Crystal record: Mg6STe3Se2 (C2/m)

This crystal was built from Mg6SSe5 (C2/m) by replacing 60% of the Se by Te in an ordered pattern.

We optimised the atoms and lattice with plane-wave HSE06 in VASP, keeping the symmetry. For comparison we relaxed it with r2SCAN (VASP) and the machine-learned potential PET-OMat-S.

Computing times, on virtual CPUs of a shared Intel Xeon server
Method | k-points | One run
HSE06 (VASP) | 2×2×2 | not given
r2SCAN (VASP) | 5×5×4 | not given
GLLB-SC (GPAW) | 5×5×4 | 4.3 min on 2 CPUs
RS-DDH (VASP) | 3×3×2 | not given
PET-OMat-S | n/a | under 1 s on 1 CPU
One run is the wall time to compute the 12-atom cell from scratch, at fixed geometry with those k-points, plus any analysis of its bands, orbitals and charges, which differs between methods. One run of RS-DDH (VASP) leaves out the run for its permittivity. Semilocal runs correct the energies, forces and stresses of HSE06 (VASP) for a coarse k-mesh, and a single run's time leaves them out.

Spin-orbit coupling is left out of the properties listed below, though the crystal holds Te. The formation energy's elemental references include the S8 molecule. The HSE06 k-mesh is coarse, which can put its gap about 0.1 eV off.

The crystal is monoclinic (C2/m). Its primitive cell in POSCAR format:
Mg6STe3Se2
1.0
3.4776 -6.0207 0.0215
3.4776 6.0207 0.0215
-2.2798 0 6.4982
Mg S Te Se
6 1 3 2
Direct
0.2895 0.2895 0.7516
0.7105 0.7105 0.2484
0.8889 0.5674 0.7503
0.1111 0.4326 0.2497
0.4326 0.1111 0.2497
0.5674 0.8889 0.7503
0.5 0.5 0.5
0 0 0
0.8342 0.1658 0.5
0.1658 0.8342 0.5
0.664 0.336 0
0.336 0.664 0

Property | HSE06 | r2SCAN | PET-OMat-S
Band gap (eV) | 1.71 | 1.57 | n/a
Formation energy (eV/atom) | −1.167 | −1.212 | −1.017
Volume per atom (Å³) | 22.73 | 22.91 | 23.33
Bulk modulus (GPa) | 56 | 57 | 52
Shear modulus (GPa) | 37 | 37 | 34

In HSE06 the gap is indirect; the valence edge is mainly Te p; the conduction edge is mainly Mg s. GLLB-SC in the program GPAW disagrees on the band gap, giving 2.68 eV. All-electron LDA in the program FLEUR disagrees on the band gap, giving 0.92 eV.

At 0 K, PBEsol in the program VASP finds no imaginary vibration at the zone centre. Its HSE06 energy of mixing from Mg6SSe5 and Mg6STe5 in the C2/m structure is +20 meV/atom.